Relaxed structures: HfSnO4

In HfSnO4, one Sn atom in 8 was replaced by Al, Sb or Bi. All runs used one cell of 48 atoms, in which the atoms and the lattice relaxed.

Al substituting for Sn in HfSnO4 (Cmmm), 1 in 8, relaxed in r2SCAN:
{"group": "Fmmm", "cell": {"a": 12.731, "b": 13.51, "c": 13.606}, "sites": [["Al", "4a", 0, 0, 0], ["Hf", "16n", 0.1245, 0, 0.2465], ["Hf", "16o", 0.1236, 0.2449, 0], ["O", "8h", 0, 0.1451, 0], ["O", "8h", 0, 0.1542, 0.5], ["O", "16k", 0.25, 0.098, 0.25], ["O", "16m", 0, 0.0985, 0.252], ["O", "16n", 0.1173, 0, 0.0941], ["O", "16n", 0.126, 0, 0.4024], ["O", "16o", 0.2479, 0.1521, 0.5], ["O", "32p", 0.125, 0.2482, 0.1531], ["Sn", "4b", 0, 0, 0.5], ["Sn", "8c", 0, 0.25, 0.25], ["Sn", "8f", 0.25, 0.25, 0.25], ["Sn", "8g", 0.2466, 0, 0]]}

Al substituting for Sn in HfSnO4 (Cmmm), 1 in 8, relaxed in PBEsol:
{"group": "Fmmm", "cell": {"a": 12.717, "b": 13.523, "c": 13.614}, "sites": [["Al", "4a", 0, 0, 0], ["Hf", "16n", 0.1245, 0, 0.2462], ["Hf", "16o", 0.1235, 0.2447, 0], ["O", "8h", 0, 0.1455, 0], ["O", "8h", 0, 0.1546, 0.5], ["O", "16k", 0.25, 0.0976, 0.25], ["O", "16m", 0, 0.098, 0.2521], ["O", "16n", 0.1169, 0, 0.0944], ["O", "16n", 0.1261, 0, 0.402], ["O", "16o", 0.2476, 0.1526, 0.5], ["O", "32p", 0.125, 0.2481, 0.1528], ["Sn", "4b", 0, 0, 0.5], ["Sn", "8c", 0, 0.25, 0.25], ["Sn", "8f", 0.25, 0.25, 0.25], ["Sn", "8g", 0.2464, 0, 0]]}

Sb substituting for Sn in HfSnO4 (Cmmm), 1 in 8, relaxed in r2SCAN:
{"group": "Fmmm", "cell": {"a": 12.84, "b": 13.583, "c": 13.677}, "sites": [["Hf", "16n", 0.1251, 0, 0.2509], ["Hf", "16o", 0.1254, 0.2493, 0.5], ["O", "8h", 0, 0.1517, 0.5], ["O", "8h", 0, 0.1531, 0], ["O", "16k", 0.25, 0.0978, 0.25], ["O", "16m", 0, 0.0977, 0.249], ["O", "16n", 0.1243, 0, 0.4029], ["O", "16n", 0.1267, 0, 0.0968], ["O", "16o", 0.2499, 0.1522, 0], ["O", "32p", 0.1249, 0.2498, 0.3468], ["Sb", "4a", 0, 0, 0], ["Sn", "4b", 0, 0, 0.5], ["Sn", "8c", 0, 0.25, 0.25], ["Sn", "8f", 0.25, 0.25, 0.25], ["Sn", "8g", 0.2484, 0, 0.5]]}

Sb substituting for Sn in HfSnO4 (Cmmm), 1 in 8, relaxed in PBEsol:
{"group": "Fmmm", "cell": {"a": 12.828, "b": 13.592, "c": 13.687}, "sites": [["Hf", "16n", 0.125, 0, 0.2509], ["Hf", "16o", 0.1254, 0.2493, 0.5], ["O", "8h", 0, 0.1523, 0.5], ["O", "8h", 0, 0.1533, 0], ["O", "16k", 0.25, 0.0973, 0.25], ["O", "16m", 0, 0.0972, 0.2491], ["O", "16n", 0.1244, 0, 0.4025], ["O", "16n", 0.1263, 0, 0.0971], ["O", "16o", 0.2499, 0.1527, 0], ["O", "32p", 0.1249, 0.2498, 0.3472], ["Sb", "4a", 0, 0, 0], ["Sn", "4b", 0, 0, 0.5], ["Sn", "8c", 0, 0.25, 0.25], ["Sn", "8f", 0.25, 0.25, 0.25], ["Sn", "8g", 0.2485, 0, 0.5]]}

Bi substituting for Sn in HfSnO4 (Cmmm), 1 in 8, spin-polarized, relaxed in r2SCAN:
{"group": "Fmmm", "cell": {"a": 12.88, "b": 13.63, "c": 13.715}, "sites": [["Bi", "4a", 0, 0, 0], ["Hf", "16n", 0.1256, 0, 0.2513], ["Hf", "16o", 0.1258, 0.2468, 0.5], ["O", "8h", 0, 0.1499, 0.5], ["O", "8h", 0, 0.1603, 0], ["O", "16k", 0.25, 0.0981, 0.25], ["O", "16m", 0, 0.0973, 0.2476], ["O", "16n", 0.1239, 0, 0.4033], ["O", "16n", 0.1348, 0, 0.1003], ["O", "16o", 0.2483, 0.1523, 0], ["O", "32p", 0.1249, 0.2483, 0.3467], ["Sn", "4b", 0, 0, 0.5], ["Sn", "8c", 0, 0.25, 0.25], ["Sn", "8f", 0.25, 0.25, 0.25], ["Sn", "8g", 0.2469, 0, 0.5]]}

Bi substituting for Sn in HfSnO4 (Cmmm), 1 in 8, spin-polarized, relaxed in PBEsol:
{"group": "Fmmm", "cell": {"a": 12.867, "b": 13.638, "c": 13.724}, "sites": [["Bi", "4a", 0, 0, 0], ["Hf", "16n", 0.1255, 0, 0.2513], ["Hf", "16o", 0.1258, 0.2468, 0.5], ["O", "8h", 0, 0.1504, 0.5], ["O", "8h", 0, 0.1605, 0], ["O", "16k", 0.25, 0.0976, 0.25], ["O", "16m", 0, 0.0969, 0.2476], ["O", "16n", 0.1239, 0, 0.403], ["O", "16n", 0.1346, 0, 0.1006], ["O", "16o", 0.2482, 0.1527, 0], ["O", "32p", 0.1249, 0.2483, 0.3471], ["Sn", "4b", 0, 0, 0.5], ["Sn", "8c", 0, 0.25, 0.25], ["Sn", "8f", 0.25, 0.25, 0.25], ["Sn", "8g", 0.247, 0, 0.5]]}
